Tetragonal ZrTa2WC4 from first principles

This crystal was derived from ZrTa2TiC4 (I-4m2; itself made from TaC by substitution) by replacing Ti by W.

How was it computed?
The DFT code relaxed the cell in PBEsol, with the DFT code's soft PAW datasets, plane waves to 420 eV, Gaussian smearing of 0.1 eV. A copy was also relaxed with the machine-learned potential PET-MAD-S 1.6.

Computing times, on virtual CPUs of a shared Intel Xeon (Granite Rapids) server
Method | k-points | One run
PBEsol | 11×11×11 | 2.2 min on 1 CPU
r2SCAN | 11×11×11 | 2 min on 1 CPU
PET-MAD-S 1.6 | n/a | under 1 s on 1 CPU
One run is the wall time to compute the 8-atom cell from scratch, at fixed geometry with those k-points, plus any analysis of its bands, orbitals and charges, which differs between methods.

The density of states is a broadened average over interpolated bands, and can be 20% or more from the value at the Fermi level itself. The formation energy's elemental references include diamond-cubic C.

Where are the atoms?
The crystal is tetragonal (I-4m2). Its primitive cell in JSON:
{"lattice_angstrom": [[-2.2317, 2.2317, 4.457], [2.2317, -2.2317, 4.457], [2.2317, 2.2317, -4.457]], "species": ["C", "C", "C", "C", "W", "Zr", "Ta", "Ta"], "fractional": [[0.7466, 0.7466, 0.0], [0.2534, 0.2534, 0.0], [0.5007, 0.0007, 0.5], [0.9993, 0.4993, 0.5], [0.25, 0.75, 0.5], [0.0, 0.0, 0.0], [0.5, 0.5, 0.0], [0.75, 0.25, 0.5]]}

What does the calculation predict?
Property | PBEsol | PET-MAD-S 1.6
Formation energy (eV/atom) | −0.542 | −0.564
Volume per atom (Å³) | 11.10 | 11.30
Bulk modulus (GPa) | 327 | 271
Density of states at E_F (states/eV per atom) | 0.34 | n/a
Shear modulus (GPa) | 214 | 142
Debye temperature from elasticity (K) | 605 | 496

It has no band gap in PBEsol, and the states at the Fermi level are mainly Ta d and W d.

What is known of its stability?
At 0 K, PBEsol finds no imaginary vibration at the zone centre, though PET-MAD-S 1.6 finds it unstable, with imaginary vibration in a supercell of 64 atoms (down to 41i cm⁻¹).